Relaxed structures: SnGe7

One point defect at a time was put into SnGe7: Sn-on-Ge antisite (site 1 of 4); Ge vacancy (site 4 of 4). The perfect cell has 32 atoms. Its lattice was held, and the atoms relaxed.

A neutral Sn-on-Ge antisite (site 1 of 4) in SnGe7 (P-4m2), 32-atom cell, relaxed in r2SCAN:
32
Lattice="0 8.1936 0 -8.1936 0 0 4.0968 4.0968 11.5813" pbc="T T T"
Sn -6.174 2.023 0.022
Sn -2.019 2.023 0.022
Sn -6.174 6.17 0.022
Sn -2.019 6.17 0.022
Ge -6.155 4.097 1.588
Ge -2.039 4.097 1.588
Ge -6.175 8.194 1.648
Ge -2.019 8.194 1.648
Ge -4.097 4.097 2.945
Ge 0 4.097 2.992
Ge -4.097 8.194 2.994
Ge 0 8.194 3.049
Ge -4.097 2.074 4.355
Ge 0 2.06 4.409
Ge -4.097 6.12 4.355
Ge 0 6.133 4.409
Ge -6.124 2.069 5.767
Ge -2.07 2.069 5.767
Ge -6.124 6.125 5.767
Ge -2.07 6.125 5.767
Ge -2.13 8.194 7.111
Ge 2.13 8.194 7.111
Ge -2.055 4.097 7.192
Ge 2.055 4.097 7.192
Ge -4.097 4.097 8.585
Ge 0 4.097 8.588
Ge -4.097 8.194 8.568
Sn 0 8.194 8.606
Ge -4.097 6.145 9.961
Ge -4.097 10.242 9.961
Ge 0 6.042 10.063
Ge 0 10.345 10.063

A neutral Sn-on-Ge antisite (site 1 of 4) in SnGe7 (P-4m2), 32-atom cell, relaxed in PBEsol:
32
Lattice="0 8.2064 0 -8.2064 0 0 4.1032 4.1032 11.5509" pbc="T T T"
Sn -6.186 2.025 0.022
Sn -2.021 2.025 0.022
Sn -6.186 6.181 0.022
Sn -2.021 6.181 0.022
Ge -6.166 4.103 1.582
Ge -2.041 4.103 1.582
Ge -6.185 8.206 1.646
Ge -2.021 8.206 1.646
Ge -4.103 4.103 2.934
Ge 0 4.103 2.984
Ge -4.103 8.206 2.987
Ge 0 8.206 3.045
Ge -4.103 2.078 4.342
Ge -4.103 6.128 4.342
Ge 0 2.065 4.399
Ge 0 6.142 4.399
Ge -6.133 2.073 5.752
Ge -2.074 2.073 5.752
Ge -6.133 6.133 5.752
Ge -2.074 6.133 5.752
Ge -2.134 8.206 7.091
Ge 2.134 8.206 7.091
Ge -2.059 4.103 7.173
Ge 2.059 4.103 7.173
Ge -4.103 8.206 8.547
Ge -4.103 4.103 8.562
Ge 0 4.103 8.562
Sn 0 8.206 8.585
Ge -4.103 6.154 9.933
Ge -4.103 10.258 9.933
Ge 0 6.05 10.038
Ge 0 10.363 10.038

A neutral Ge vacancy (site 4 of 4) in SnGe7 (P-4m2), 32-atom cell, relaxed in r2SCAN:
{"group": "I-4m2", "cell": {"a": 8.194, "c": 23.163}, "sites": [["Ge", "2d", 0, 0.5, 0.75], ["Ge", "4e", 0, 0, 0.2503], ["Ge", "8i", 0, 0.2451, 0.5726], ["Ge", "8i", 0, 0.2481, 0.8109], ["Ge", "8i", 0, 0.2525, 0.0695], ["Ge", "8i", 0, 0.2705, 0.2998], ["Ge", "16j", 0.2421, 0.254, 0.3677], ["Sn", "2a", 0, 0, 0], ["Sn", "2b", 0, 0, 0.5], ["Sn", "4f", 0, 0.5, 0.5029]]}

A neutral Ge vacancy (site 4 of 4) in SnGe7 (P-4m2), 32-atom cell, relaxed in PBEsol:
{"group": "I-4m2", "cell": {"a": 8.206, "c": 23.102}, "sites": [["Ge", "2d", 0, 0.5, 0.75], ["Ge", "4e", 0, 0, 0.2522], ["Ge", "8i", 0, 0.2437, 0.5742], ["Ge", "8i", 0, 0.2463, 0.8105], ["Ge", "8i", 0, 0.2533, 0.0696], ["Ge", "8i", 0, 0.2821, 0.2959], ["Ge", "16j", 0.2393, 0.2554, 0.3666], ["Sn", "2a", 0, 0, 0], ["Sn", "2b", 0, 0, 0.5], ["Sn", "4f", 0, 0.5, 0.504]]}
